Relaxed structures: Ag2PNS4

Biaxial strain was applied to Ag2PNS4 in the (001) plane. Positive strain is tensile. Indices refer to the conventional cell of the ordered crystal (Cm). The atoms and the rest of the lattice relaxed, so that the only stress is the imposed one.

Ag2PNS4 (Cm), -0.8% biaxial strain in the (001) plane, relaxed in PBE+D3(BJ) (VASP):
{"group": "Cm", "cell": {"a": 9.281, "b": 3.46, "c": 9.236, "beta": 94.28}, "sites": [["Ag", "2a", 0.0551, 0.5, 0.4347], ["Ag", "2a", 0.0576, 0, 0.9551], ["N", "2a", 0.2953, 0.5, 0.2033], ["P", "2a", 0.3086, 0, 0.6897], ["S", "2a", 0.0883, 0, 0.662], ["S", "2a", 0.1196, 0.5, 0.1655], ["S", "2a", 0.3364, 0.5, 0.3801], ["S", "2a", 0.339, 0, 0.9097]]}

Ag2PNS4 (Cm), +0.8% biaxial strain in the (001) plane, relaxed in PBE+D3(BJ) (VASP):
{"group": "Cm", "cell": {"a": 9.431, "b": 3.515, "c": 9.062, "beta": 94.33}, "sites": [["Ag", "2a", 0.0528, 0.5, 0.4359], ["Ag", "2a", 0.0558, 0, 0.9555], ["N", "2a", 0.2935, 0.5, 0.2021], ["P", "2a", 0.3077, 0, 0.6874], ["S", "2a", 0.0905, 0, 0.6622], ["S", "2a", 0.1201, 0.5, 0.1652], ["S", "2a", 0.3384, 0.5, 0.3809], ["S", "2a", 0.3411, 0, 0.9108]]}

Ag2PNS4 (Cm), +1.6% biaxial strain in the (001) plane, relaxed in PBE+D3(BJ) (VASP):
{"group": "Cm", "cell": {"a": 9.506, "b": 3.543, "c": 8.966, "beta": 94.28}, "sites": [["Ag", "2a", 0.0509, 0.5, 0.437], ["Ag", "2a", 0.0545, 0, 0.9563], ["N", "2a", 0.2926, 0.5, 0.2013], ["P", "2a", 0.3075, 0, 0.6858], ["S", "2a", 0.0918, 0, 0.6623], ["S", "2a", 0.1204, 0.5, 0.1651], ["S", "2a", 0.3397, 0.5, 0.3811], ["S", "2a", 0.3426, 0, 0.9111]]}

Ag2PNS4 (Cm), +1.6% biaxial strain in the (001) plane, other dimensions held, relaxed in PBE+D3(BJ) (VASP):
{"group": "Cm", "cell": {"a": 9.506, "b": 3.543, "c": 9.152, "beta": 94.39}, "sites": [["Ag", "2a", 0.0524, 0.5, 0.4358], ["Ag", "2a", 0.0559, 0, 0.956], ["N", "2a", 0.2925, 0.5, 0.2029], ["P", "2a", 0.3071, 0, 0.6885], ["S", "2a", 0.0917, 0, 0.6616], ["S", "2a", 0.1204, 0.5, 0.1658], ["S", "2a", 0.3384, 0.5, 0.3797], ["S", "2a", 0.3416, 0, 0.9097]]}
